Relaxed structures: Sc2InSe

Films of Sc2InSe with (11-20) faces were cut to different thicknesses. Each has the bulk's composition, and bare surfaces. Indices refer to the conventional cell of the ordered crystal (R-3m). The in-plane lattice was held at the bulk's, and all atoms relaxed.

The (11-20) surface of Sc2InSe (R-3m), 3.6 Å film, relaxed in r2SCAN:
8
Lattice="7.8994 -0.0343 0 -1.6951 6.1587 0 0 0 14.8133" pbc="T T F"
Se 3.95 -0.017 6.349
In -0.848 3.079 6.392
Sc 1.747 1.502 6.803
Sc 4.457 4.623 6.803
Sc 5.304 1.543 8.01
Sc 0.9 4.581 8.01
In 0 0 8.421
Se 3.102 3.062 8.464

The (11-20) surface of Sc2InSe (R-3m), 3.6 Å film, relaxed in PBEsol:
8
Lattice="7.8876 -0.001 0 -1.667 6.0569 0 0 0 14.8133" pbc="T T F"
Se 3.944 -0.001 6.037
Sc 1.995 1.736 6.801
Sc 4.226 4.32 6.801
In -0.834 3.028 6.95
In 0 0 7.863
Sc 5.059 1.291 8.012
Sc 1.161 4.764 8.012
Se 3.11 3.028 8.776

The (11-20) surface of Sc2InSe (R-3m), 5.4 Å film, relaxed in r2SCAN:
12
Lattice="7.8994 -0.0343 0 -1.6951 6.1587 0 0 0 16.6266" pbc="T T F"
Se 3.95 -0.017 6.193
Sc 1.803 1.509 6.679
In -0.848 3.079 6.733
Sc 4.401 4.616 6.679
In 0 0 8.313
Sc 5.085 1.28 8.313
Se 3.102 3.062 8.313
Sc 1.119 4.844 8.313
Sc 1.803 1.509 9.948
In -0.848 3.079 9.893
Sc 4.401 4.616 9.948
Se 3.95 -0.017 10.434

The (11-20) surface of Sc2InSe (R-3m), 5.4 Å film, relaxed in PBEsol:
12
Lattice="7.8876 -0.001 0 -1.667 6.0569 0 0 0 16.6266" pbc="T T F"
Se 3.944 -0.001 6.201
Sc 1.824 1.497 6.695
Sc 4.396 4.559 6.695
In -0.834 3.028 6.758
In 0 0 8.313
Sc 5.07 1.274 8.313
Se 3.11 3.028 8.313
Sc 1.151 4.782 8.313
Sc 1.824 1.497 9.931
In -0.834 3.028 9.869
Sc 4.396 4.559 9.931
Se 3.944 -0.001 10.426

The (11-20) surface of Sc2InSe (R-3m), 7.3 Å film, relaxed in r2SCAN:
16
Lattice="7.8994 -0.0343 0 -1.6951 6.1587 0 0 0 18.4399" pbc="T T F"
Se 3.95 -0.017 6.129
In -0.848 3.079 6.659
Sc 1.683 1.375 6.759
Sc 4.521 4.749 6.759
Sc 5.068 1.312 8.21
Se 3.102 3.062 8.176
Sc 1.137 4.812 8.21
In 0 0 8.675
In -0.848 3.079 9.765
Sc 1.984 1.733 10.229
Sc 4.22 4.391 10.229
Se 3.95 -0.017 10.264
Sc 5.368 1.67 11.681
Sc 0.836 4.455 11.681
In 0 0 11.781
Se 3.102 3.062 12.311

The (11-20) surface of Sc2InSe (R-3m), 7.3 Å film, relaxed in PBEsol:
16
Lattice="7.8876 -0.001 0 -1.667 6.0569 0 0 0 18.4399" pbc="T T F"
Se 3.944 -0.001 6.158
In -0.834 3.028 6.747
Sc 1.724 1.366 6.774
Sc 4.496 4.689 6.774
Sc 5.063 1.308 8.244
Se 3.11 3.028 8.188
Sc 1.158 4.748 8.244
In 0 0 8.628
In -0.834 3.028 9.812
Sc 1.991 1.719 10.196
Sc 4.229 4.337 10.196
Se 3.944 -0.001 10.252
In 0 0 11.693
Sc 5.33 1.661 11.666
Sc 0.891 4.395 11.666
Se 3.11 3.028 12.282
